Relaxed structures: CuMnSb

In CuMnSb, every Cu atom was replaced by Co, Ni or Pt. Each began in the structure of CuMnSb, and the atoms and the lattice relaxed within its symmetry.

NiMnSb (I-4m2), held on the lattice of CuMnSb, spin-polarized, relaxed in PBEsol (Quantum ESPRESSO):
{"group": "I-4m2", "cell": {"a": 4.241, "c": 5.936}, "sites": [["Mn", "2b", 0, 0, 0.5], ["Ni", "2d", 0, 0.5, 0.75], ["Sb", "2a", 0, 0, 0]]}
